Trigonal B3N2As from first principles

B3N2As was derived from B3N2P (R32; itself made from BN by substitution) by replacing P by As.

r2SCAN+rVV10: meta-GGA DFT (VASP), gave the structure
HSE06: hybrid DFT (VASP), at the r2SCAN+rVV10 geometry
rev-vdW-DF2: plane-wave DFT (VASP), relaxed for itself

Computing times, on virtual CPUs of a shared Intel Xeon server
Method | k-points | One run
r2SCAN+rVV10 (VASP) | 7×7×7 | not given
rev-vdW-DF2 (VASP) | 7×7×7 | not given
TPSS (VASP) | 7×7×7 | not given
TASK (GPAW) | 7×7×7 | 23 min on 2 CPUs
SCAN0 (VASP) | 4×4×4 | not given
HSE06 (VASP) | 4×4×4 | not given
One run is the wall time to compute the 12-atom cell from scratch, at fixed geometry with those k-points, plus any analysis of its bands, orbitals and charges, which differs between methods.

Property | r2SCAN+rVV10 | HSE06 | rev-vdW-DF2
Band gap (eV) | 1.36 | 1.93 | 1.02
Formation energy (eV/atom) | −0.604 | n/a | −0.536
Volume per atom (Å³) | 13.22 | n/a | 13.27
Bulk modulus (GPa) | n/a | n/a | 56
Harmonic-mean electron mass (m_e) | 0.865 | n/a | 0.890
Harmonic-mean hole mass (m_e) | 1.02 | n/a | 1.06

In r2SCAN+rVV10 the gap is indirect; the valence edge is mainly As p and N p; the conduction edge is mainly B p. The tight-binding model GFN1-xTB disagrees on the harmonic-mean hole mass, giving 2.57 m_e. SCAN0 typically makes a semiconductor's gap 0.7 eV too wide. The hybrid SCAN0 in the program VASP disagrees on the band gap, giving 2.85 eV.

At 0 K, rev-vdW-DF2 finds it unstable, with imaginary vibration at the zone centre (down to 53i cm⁻¹).

{"space_group": "R32 (No. 155, hexagonal axes)", "abc_angstrom": [4.418, 4.418, 28.157], "angles": [90, 90, 120], "sites": [["B", "9e", 0, 0.3333, 0.5], ["B", "9d", 0, 0.3234, 0], ["N", "9e", 0, 0.6665, 0.5], ["N", "3a", 0, 0, 0], ["As", "6c", 0, 0, 0.3814]]}